Relaxed structures: AgAl4

In AgAl4, every Ag atom was replaced by Ni, Cu or Rh. Each began in the structure of AgAl4, and the atoms and the lattice relaxed within its symmetry.

AgAl4 (R-3m), relaxed in AM05 (VASP):
{"group": "R-3m", "cell": {"a": 2.874, "c": 33.864}, "sites": [["Ag", "3a", 0, 0, 0], ["Al", "6c", 0, 0, 0.2], ["Al", "6c", 0, 0, 0.3996]]}

AgAl4 (R-3m), relaxed in vdW-DF2 (VASP):
{"group": "R-3m", "cell": {"a": 2.985, "c": 34.462}, "sites": [["Ag", "3a", 0, 0, 0], ["Al", "6c", 0, 0, 0.1993], ["Al", "6c", 0, 0, 0.4017]]}

AgAl4 (R-3m), relaxed in LDA (CP2K):
{"group": "R-3m", "cell": {"a": 2.859, "c": 33.387}, "sites": [["Ag", "3a", 0, 0, 0], ["Al", "6c", 0, 0, 0.2], ["Al", "6c", 0, 0, 0.3998]]}

NiAl4 (R-3m), relaxed in AM05 (VASP):
{"group": "R-3m", "cell": {"a": 2.791, "c": 32.312}, "sites": [["Al", "6c", 0, 0, 0.2032], ["Al", "6c", 0, 0, 0.3906], ["Ni", "3a", 0, 0, 0]]}

NiAl4 (R-3m), relaxed in vdW-DF2 (VASP) (doubtful: it relaxed to a cell whose proportions differ from the given one's by over 8%):
{"group": "R-3m", "cell": {"a": 2.936, "c": 31.397}, "sites": [["Al", "6c", 0, 0, 0.2022], ["Al", "6c", 0, 0, 0.3918], ["Ni", "3a", 0, 0, 0]]}

NiAl4 (R-3m), relaxed in HSE06 (our DFT code):
{"group": "R-3m", "cell": {"a": 2.816, "c": 32.1}, "sites": [["Al", "6c", 0, 0, 0.2029], ["Al", "6c", 0, 0, 0.3902], ["Ni", "3a", 0, 0, 0]]}

CuAl4 (R-3m), relaxed in AM05 (VASP):
{"group": "R-3m", "cell": {"a": 2.788, "c": 33.385}, "sites": [["Al", "6c", 0, 0, 0.2022], ["Al", "6c", 0, 0, 0.394], ["Cu", "3a", 0, 0, 0]]}

CuAl4 (R-3m), relaxed in vdW-DF2 (VASP):
{"group": "R-3m", "cell": {"a": 2.878, "c": 33.6}, "sites": [["Al", "6c", 0, 0, 0.2017], ["Al", "6c", 0, 0, 0.3951], ["Cu", "3a", 0, 0, 0]]}

CuAl4 (R-3m), relaxed in HSE06 (our DFT code):
{"group": "R-3m", "cell": {"a": 2.818, "c": 33.318}, "sites": [["Al", "6c", 0, 0, 0.202], ["Al", "6c", 0, 0, 0.3946], ["Cu", "3a", 0, 0, 0]]}

CuAl4 (R-3m), relaxed in LDA (CP2K):
{"group": "R-3m", "cell": {"a": 2.769, "c": 32.833}, "sites": [["Al", "6c", 0, 0, 0.2022], ["Al", "6c", 0, 0, 0.3938], ["Cu", "3a", 0, 0, 0]]}

RhAl4 (R-3m), relaxed in r2SCAN (our DFT code):
{"group": "R-3m", "cell": {"a": 2.896, "c": 31.531}, "sites": [["Al", "6c", 0, 0, 0.2016], ["Al", "6c", 0, 0, 0.3937], ["Rh", "3a", 0, 0, 0]]}

RhAl4 (R-3m), relaxed in PBEsol (our DFT code):
{"group": "R-3m", "cell": {"a": 2.905, "c": 31.488}, "sites": [["Al", "6c", 0, 0, 0.2017], ["Al", "6c", 0, 0, 0.3934], ["Rh", "3a", 0, 0, 0]]}

RhAl4 (R-3m), relaxed in AM05 (VASP):
{"group": "R-3m", "cell": {"a": 2.886, "c": 31.682}, "sites": [["Al", "6c", 0, 0, 0.2017], ["Al", "6c", 0, 0, 0.3935], ["Rh", "3a", 0, 0, 0]]}

RhAl4 (R-3m), relaxed in vdW-DF2 (VASP):
{"group": "R-3m", "cell": {"a": 3.025, "c": 31.46}, "sites": [["Al", "6c", 0, 0, 0.2016], ["Al", "6c", 0, 0, 0.3938], ["Rh", "3a", 0, 0, 0]]}

RhAl4 (R-3m), relaxed in HSE06 (our DFT code):
{"group": "R-3m", "cell": {"a": 2.932, "c": 31.339}, "sites": [["Al", "6c", 0, 0, 0.2022], ["Al", "6c", 0, 0, 0.3921], ["Rh", "3a", 0, 0, 0]]}

NiAl4 (R-3m), held on the lattice of AgAl4, relaxed in r2SCAN (our DFT code):
{"group": "R-3m", "cell": {"a": 2.874, "c": 33.956}, "sites": [["Al", "6c", 0, 0, 0.204], ["Al", "6c", 0, 0, 0.3889], ["Ni", "3a", 0, 0, 0]]}

NiAl4 (R-3m), held on the lattice of AgAl4, relaxed in PBEsol (our DFT code):
{"group": "R-3m", "cell": {"a": 2.884, "c": 33.778}, "sites": [["Al", "6c", 0, 0, 0.2041], ["Al", "6c", 0, 0, 0.3885], ["Ni", "3a", 0, 0, 0]]}

NiAl4 (R-3m), held on the lattice of AgAl4, relaxed in AM05 (VASP):
{"group": "R-3m", "cell": {"a": 2.874, "c": 33.865}, "sites": [["Al", "6c", 0, 0, 0.204], ["Al", "6c", 0, 0, 0.3888], ["Ni", "3a", 0, 0, 0]]}

NiAl4 (R-3m), held on the lattice of AgAl4, relaxed in vdW-DF2 (VASP):
{"group": "R-3m", "cell": {"a": 2.984, "c": 34.469}, "sites": [["Al", "6c", 0, 0, 0.205], ["Al", "6c", 0, 0, 0.388], ["Ni", "3a", 0, 0, 0]]}

NiAl4 (R-3m), held on the lattice of AgAl4, relaxed in HSE06 (our DFT code):
{"group": "R-3m", "cell": {"a": 2.89, "c": 34.216}, "sites": [["Al", "6c", 0, 0, 0.2034], ["Al", "6c", 0, 0, 0.3879], ["Ni", "3a", 0, 0, 0]]}
